Crystal record: Cu4Ga3Si (R3)

Cu4Ga3Si was built from Ni4Ga3Si (R3) by replacing Ni by Cu.

How was it computed?
PBEsol: plane-wave DFT (VASP), gave the structure
PET-OMat-S: machine-learned potential, relaxed for itself

Computing times, on virtual CPUs of a shared server
Method | k-points | One run
PBEsol (VASP) | 9×9×9 | 2.8 min on 2 CPUs
PET-OMat-S | n/a | under 1 s on 1 CPU
One run is the wall time to compute the 8-atom cell from scratch, at fixed geometry with those k-points, plus any analysis of its bands, orbitals and charges, which differs between methods.

The density of states is a broadened average over interpolated bands, and can be 20% or more from the value at the Fermi level itself.

What does the calculation predict?
Method | Formation energy (eV/atom) | Volume per atom (Å³) | Bulk modulus (GPa) | Density of states at E_F (states/eV per atom)
PBEsol | −0.015 | 13.44 | n/a | 0.34
PET-OMat-S | 0.014 | 14.05 | 92 | n/a

It has no band gap in PBEsol.

What is known of its stability?
At 0 K, PET-OMat-S finds no imaginary vibration in a supercell of 64 atoms.

Where are the atoms?
The crystal is trigonal (R3). Its primitive cell in fractional coordinates:
a, b, c = 4.772, 4.772, 4.772 Å; α, β, γ = 94.71°, 94.71°, 94.71°
Si 0.8113 0.8113 0.8113
Cu 0.1361 0.1361 0.1361
Cu 0.8953 0.3105 0.664
Cu 0.3105 0.664 0.8953
Cu 0.664 0.8953 0.3105
Ga 0.1504 0.6574 0.375
Ga 0.6574 0.375 0.1504
Ga 0.375 0.1504 0.6574